Relaxed structures: Ti2C

The crystal structure of Ti2C was changed from Fd-3m to Pbcn, R-3m or P-3m1. The composition was held, and the atoms and the lattice relaxed within each structure's symmetry.

Ti2C (Fd-3m), relaxed in LAK (VASP):
{"group": "Fd-3m", "origin": 2, "cell": {"a": 8.69}, "sites": [["C", "16c", 0, 0, 0], ["Ti", "32e", 0.0059, 0.0059, 0.2441]]}

Ti2C (Pbcn), relaxed in r2SCAN (our DFT code):
{"group": "Pbcn", "cell": {"a": 4.936, "b": 5.946, "c": 5.325}, "sites": [["C", "4c", 0, 0.1338, 0.25], ["Ti", "8d", 0.2376, 0.1226, 0.5825]]}

Ti2C (Pbcn), relaxed in PBEsol (our DFT code):
{"group": "Pbcn", "cell": {"a": 4.913, "b": 5.893, "c": 5.276}, "sites": [["C", "4c", 0, 0.1349, 0.25], ["Ti", "8d", 0.238, 0.122, 0.5824]]}

Ti2C (Pbcn), relaxed in LAK (VASP):
{"group": "Pbcn", "cell": {"a": 4.986, "b": 5.996, "c": 5.375}, "sites": [["C", "4c", 0, 0.1336, 0.25], ["Ti", "8d", 0.2371, 0.1229, 0.5828]]}

Ti2C (R-3m), relaxed in LAK (VASP):
{"group": "R-3m", "cell": {"a": 3.105, "c": 14.571}, "sites": [["C", "3a", 0, 0, 0], ["Ti", "6c", 0, 0, 0.2546]]}

Ti2C (P-3m1), relaxed in LAK (VASP):
{"group": "P-3m1", "cell": {"a": 3.089, "c": 4.948}, "sites": [["C", "1a", 0, 0, 0], ["Ti", "2d", "1/3", "2/3", 0.2365]]}
